Relaxed structures: Ba2ZrTiO6

In Ba2ZrTiO6, one O atom in 24 was replaced by N, F or Cl. All runs used one cell of 40 atoms, in which the atoms and the lattice relaxed.

Ba2ZrTiO6 (Fm-3m), relaxed in r2SCAN+D3(BJ):
{"group": "Fm-3m", "cell": {"a": 8.167}, "sites": [["Ba", "8c", 0.25, 0.25, 0.25], ["O", "24e", 0, 0, 0.2574], ["Ti", "4b", 0, 0, 0.5], ["Zr", "4a", 0, 0, 0]]}

N substituting for O in Ba2ZrTiO6 (Fm-3m), 1 in 24, spin-polarized, relaxed in r2SCAN:
{"group": "P4mm", "cell": {"a": 8.192, "c": 8.234}, "sites": [["Ba", "4d", 0.2502, 0.2502, 0.2506], ["Ba", "4d", 0.2514, 0.2514, 0.7506], ["N", "1a", 0, 0, 0.7391], ["O", "1a", 0, 0, 0.2551], ["O", "1b", 0.5, 0.5, 0.2575], ["O", "1b", 0.5, 0.5, 0.7433], ["O", "2c", 0, 0.5, 0.2425], ["O", "2c", 0, 0.5, 0.7569], ["O", "4e", 0, 0.2437, 0.4983], ["O", "4e", 0, 0.258, 0], ["O", "4f", 0.2428, 0.5, 0.0002], ["O", "4f", 0.2576, 0.5, 0.5], ["Ti", "1a", 0, 0, 0.4996], ["Ti", "1b", 0.5, 0.5, 0.4995], ["Ti", "2c", 0, 0.5, 0.0008], ["Zr", "1a", 0, 0, 0.0047], ["Zr", "1b", 0.5, 0.5, 0.0007], ["Zr", "2c", 0, 0.5, 0.5007]]}

N substituting for O in Ba2ZrTiO6 (Fm-3m), 1 in 24, spin-polarized, relaxed in PBEsol:
{"group": "P4mm", "cell": {"a": 8.144, "c": 8.182}, "sites": [["Ba", "4d", 0.2502, 0.2502, 0.2506], ["Ba", "4d", 0.2509, 0.2509, 0.7506], ["N", "1a", 0, 0, 0.7395], ["O", "1a", 0, 0, 0.2556], ["O", "1b", 0.5, 0.5, 0.2572], ["O", "1b", 0.5, 0.5, 0.7431], ["O", "2c", 0, 0.5, 0.2427], ["O", "2c", 0, 0.5, 0.7571], ["O", "4e", 0, 0.2438, 0.4986], ["O", "4e", 0, 0.258, 0.9999], ["O", "4f", 0.2428, 0.5, 0.0001], ["O", "4f", 0.2575, 0.5, 0.4999], ["Ti", "1a", 0, 0, 0.5001], ["Ti", "1b", 0.5, 0.5, 0.5], ["Ti", "2c", 0, 0.5, 0.0003], ["Zr", "1a", 0, 0, 0.0039], ["Zr", "1b", 0.5, 0.5, 0.0009], ["Zr", "2c", 0, 0.5, 0.5004]]}

N substituting for O in Ba2ZrTiO6 (Fm-3m), 1 in 24, spin-polarized, relaxed in r2SCAN+D3(BJ):
{"group": "P4mm", "cell": {"a": 8.169, "c": 8.209}, "sites": [["Ba", "4d", 0.2502, 0.2502, 0.7494], ["Ba", "4d", 0.2512, 0.2512, 0.2494], ["N", "1a", 0, 0, 0.2606], ["O", "1a", 0, 0, 0.7445], ["O", "1b", 0.5, 0.5, 0.2569], ["O", "1b", 0.5, 0.5, 0.7426], ["O", "2c", 0, 0.5, 0.243], ["O", "2c", 0, 0.5, 0.7575], ["O", "4e", 0, 0.2437, 0.5016], ["O", "4e", 0, 0.2581, 0.9999], ["O", "4f", 0.2428, 0.5, 0.9998], ["O", "4f", 0.2577, 0.5, 0.5001], ["Ti", "1a", 0, 0, 0.5007], ["Ti", "1b", 0.5, 0.5, 0.5003], ["Ti", "2c", 0, 0.5, 0.9993], ["Zr", "1a", 0, 0, 0.9956], ["Zr", "1b", 0.5, 0.5, 0.9993], ["Zr", "2c", 0, 0.5, 0.4994]]}

F substituting for O in Ba2ZrTiO6 (Fm-3m), 1 in 24, relaxed in r2SCAN:
{"group": "P4mm", "cell": {"a": 8.189, "c": 8.243}, "sites": [["Ba", "4d", 0.2532, 0.2532, 0.2497], ["Ba", "4d", 0.2542, 0.2542, 0.7501], ["F", "1a", 0, 0, 0.254], ["O", "1a", 0, 0, 0.7429], ["O", "1b", 0.5, 0.5, 0.2567], ["O", "1b", 0.5, 0.5, 0.7437], ["O", "2c", 0, 0.5, 0.2434], ["O", "2c", 0, 0.5, 0.7565], ["O", "4e", 0, 0.2403, 0.4971], ["O", "4e", 0, 0.2543, 0.0027], ["O", "4f", 0.243, 0.5, 0.0001], ["O", "4f", 0.2569, 0.5, 0.4999], ["Ti", "1a", 0, 0, 0.5157], ["Ti", "1b", 0.5, 0.5, 0.4994], ["Ti", "2c", 0, 0.5, 0.0011], ["Zr", "1a", 0, 0, 0.9882], ["Zr", "1b", 0.5, 0.5, 0], ["Zr", "2c", 0, 0.5, 0.4996]]}

F substituting for O in Ba2ZrTiO6 (Fm-3m), 1 in 24, relaxed in PBEsol:
{"group": "P4mm", "cell": {"a": 8.141, "c": 8.187}, "sites": [["Ba", "4d", 0.2537, 0.2537, 0.7502], ["Ba", "4d", 0.2541, 0.2541, 0.2499], ["F", "1a", 0, 0, 0.7457], ["O", "1a", 0, 0, 0.257], ["O", "1b", 0.5, 0.5, 0.2567], ["O", "1b", 0.5, 0.5, 0.7436], ["O", "2c", 0, 0.5, 0.2434], ["O", "2c", 0, 0.5, 0.7568], ["O", "4e", 0, 0.2404, 0.5032], ["O", "4e", 0, 0.2545, 0.997], ["O", "4f", 0.2431, 0.5, 0], ["O", "4f", 0.257, 0.5, 0.5001], ["Ti", "1a", 0, 0, 0.4848], ["Ti", "1b", 0.5, 0.5, 0.4998], ["Ti", "2c", 0, 0.5, 0.999], ["Zr", "1a", 0, 0, 0.0111], ["Zr", "1b", 0.5, 0.5, 0.9999], ["Zr", "2c", 0, 0.5, 0.5006]]}

F substituting for O in Ba2ZrTiO6 (Fm-3m), 1 in 24, relaxed in r2SCAN+D3(BJ):
{"group": "P4mm", "cell": {"a": 8.166, "c": 8.217}, "sites": [["Ba", "4d", 0.2532, 0.2532, 0.2497], ["Ba", "4d", 0.254, 0.254, 0.7501], ["F", "1a", 0, 0, 0.2542], ["O", "1a", 0, 0, 0.7429], ["O", "1b", 0.5, 0.5, 0.2566], ["O", "1b", 0.5, 0.5, 0.7435], ["O", "2c", 0, 0.5, 0.2433], ["O", "2c", 0, 0.5, 0.7567], ["O", "4e", 0, 0.2403, 0.4969], ["O", "4e", 0, 0.2544, 0.0029], ["O", "4f", 0.243, 0.5, 0.0001], ["O", "4f", 0.2569, 0.5, 0.5], ["Ti", "1a", 0, 0, 0.5152], ["Ti", "1b", 0.5, 0.5, 0.4999], ["Ti", "2c", 0, 0.5, 0.001], ["Zr", "1a", 0, 0, 0.9884], ["Zr", "1b", 0.5, 0.5, 0.0001], ["Zr", "2c", 0, 0.5, 0.4994]]}

Cl substituting for O in Ba2ZrTiO6 (Fm-3m), 1 in 24, relaxed in r2SCAN:
40
Lattice="8.1788 0 0 0 6.0031 -6.0031 0 5.7833 5.7833" pbc="T T T"
Zr 4.086 3.03 -3.031
Ba 2.133 6.041 -3.023
Ba 6.041 6.041 -3.023
Ti 8.175 2.81 -2.81
O 4.087 7.378 -1.596
O 8.177 7.395 -1.613
O 8.177 4.324 -1.523
O 4.087 4.499 -1.515
Ba 2.133 8.805 -0.259
Ba 6.041 8.805 -0.259
Ti 4.087 0.065 -0.066
O 2.109 5.898 -0.117
Ti 4.087 5.887 -0.105
O 6.065 5.898 -0.117
Zr 8.176 5.922 -0.139
Ba 2.085 2.996 -0.045
Ba 6.088 2.996 -0.045
O 4.087 4.434 1.348
O 4.087 7.297 1.282
Cl 8.177 10.226 1.339
O 4.087 10.287 1.278
O 4.087 1.412 1.404
O 8.177 1.516 1.447
O 8.177 4.334 1.448
O 8.177 7.305 1.457
Ti 8.176 2.957 2.825
Ba 2.085 5.827 2.786
Ba 6.089 5.827 2.786
O 1.99 2.894 2.887
Zr 4.086 2.921 2.862
O 6.184 2.894 2.887
O 1.98 8.706 2.859
O 6.195 8.706 2.859
O 8.177 4.335 4.266
O 4.087 7.226 4.339
O 8.177 7.308 4.257
O 4.087 4.377 4.37
Zr 8.177 5.928 5.637
O 2.094 5.817 5.748
O 6.08 5.817 5.748

Cl substituting for O in Ba2ZrTiO6 (Fm-3m), 1 in 24, relaxed in PBEsol:
40
Lattice="8.1317 -0.0002 0.0004 -0.0004 5.9526 -5.952 0.0001 5.7502 5.7497" pbc="T T T"
Zr 4.062 3.001 -2.998
Ba 2.118 5.994 -2.993
Ba 6.007 5.993 -2.994
Ti 8.128 2.789 -2.788
O 4.063 7.32 -1.572
O 8.13 7.353 -1.605
O 8.13 4.294 -1.509
O 4.064 4.467 -1.503
Ba 2.118 8.744 -0.244
Ba 6.007 8.744 -0.243
Zr 8.126 0.14 -0.137
O 2.098 5.858 -0.111
Ti 4.06 5.854 -0.101
O 6.032 5.859 -0.111
Zr 8.126 5.875 -0.124
Ti 4.059 0.052 -0.05
Ba 2.072 2.975 -0.039
Ba 6.053 2.974 -0.039
O 4.064 4.405 1.343
O 4.065 7.249 1.279
O 4.064 10.228 1.269
Cl 8.129 10.153 1.346
O 4.065 1.399 1.398
O 8.131 1.504 1.44
O 8.13 4.313 1.437
O 8.13 7.259 1.452
Zr 4.061 2.906 2.846
Ti 8.127 2.928 2.826
Ba 2.072 5.79 2.775
Ba 6.052 5.79 2.775
O 1.969 8.653 2.845
O 6.16 8.651 2.847
O 1.981 2.874 2.873
O 6.15 2.874 2.873
O 8.131 4.304 4.244
O 0.001 7.259 4.235
O 4.065 4.348 4.346
O 4.063 7.187 4.311
O 2.084 5.778 5.718
O 6.047 5.78 5.716

Cl substituting for O in Ba2ZrTiO6 (Fm-3m), 1 in 24, relaxed in r2SCAN+D3(BJ):
40
Lattice="8.1565 0 0 0 5.9775 -5.9775 0 5.7675 5.7675" pbc="T T T"
Cl 8.154 4.426 -4.427
Zr 4.076 3.012 -3.013
Ba 2.125 6.012 -3.005
Ba 6.026 6.012 -3.005
O 4.076 7.356 -1.589
O 8.154 7.377 -1.611
O 8.154 1.521 -1.522
O 8.154 4.314 -1.52
O 4.076 4.484 -1.508
Ba 2.125 8.771 -0.245
Ba 6.027 8.771 -0.246
Zr 8.154 0.145 -0.146
O 2.103 5.879 -0.113
Ti 4.075 5.862 -0.095
O 6.049 5.879 -0.113
Zr 8.154 5.895 -0.129
Ba 2.079 2.982 -0.039
Ba 6.073 2.982 -0.04
O 4.076 4.422 1.344
O 4.076 7.274 1.282
O 4.076 10.261 1.273
O 4.076 1.408 1.4
O 8.154 1.512 1.443
O 8.154 4.326 1.441
O 8.154 7.287 1.452
Ti 8.155 2.938 2.829
Ba 2.079 5.805 2.784
Ba 6.073 5.806 2.784
O 1.974 8.684 2.849
O 6.178 8.684 2.849
O 1.984 2.887 2.879
Zr 4.076 2.906 2.859
O 6.168 2.887 2.879
Ti 8.155 8.569 2.964
O 8.154 4.323 4.254
O 4.076 7.209 4.324
O 4.076 4.366 4.358
O 2.088 5.801 5.733
Ti 4.075 5.821 5.712
O 6.064 5.801 5.733
